Relaxed structures: SnGe9

In SnGe9, every Sn atom was replaced by Si or Pb. Each began in the structure of SnGe9, and the atoms and the lattice relaxed within its symmetry.

SnGe9 (Imm2), relaxed in RPBE (GPAW):
{"group": "Imm2", "cell": {"a": 4.179, "b": 20.895, "c": 5.909}, "sites": [["Ge", "2b", 0, 0.5, 0.2224], ["Ge", "4d", 0, 0.1061, 0.2567], ["Ge", "4d", 0, 0.2027, 0.0016], ["Ge", "4d", 0, 0.3001, 0.2565], ["Ge", "4d", 0, 0.3971, 0.9995], ["Sn", "2a", 0, 0, 0.9989]]}

SiGe9 (Imm2), relaxed in RPBE (GPAW):
{"group": "Imm2", "cell": {"a": 4.092, "b": 20.448, "c": 5.78}, "sites": [["Ge", "2b", 0, 0.5, 0.2598], ["Ge", "4d", 0, 0.0977, 0.2475], ["Ge", "4d", 0, 0.199, 0.9994], ["Ge", "4d", 0, 0.3, 0.2478], ["Ge", "4d", 0, 0.401, 0.0001], ["Si", "2a", 0, 0, 0.0006]]}

PbGe9 (Imm2), relaxed in RPBE (GPAW):
{"group": "Imm2", "cell": {"a": 4.194, "b": 21.05, "c": 5.972}, "sites": [["Ge", "2b", 0, 0.5, 0.7906], ["Ge", "4d", 0, 0.1091, 0.7406], ["Ge", "4d", 0, 0.204, 0.9983], ["Ge", "4d", 0, 0.3001, 0.7413], ["Ge", "4d", 0, 0.3959, 0.0005], ["Pb", "2a", 0, 0, 0.9982]]}
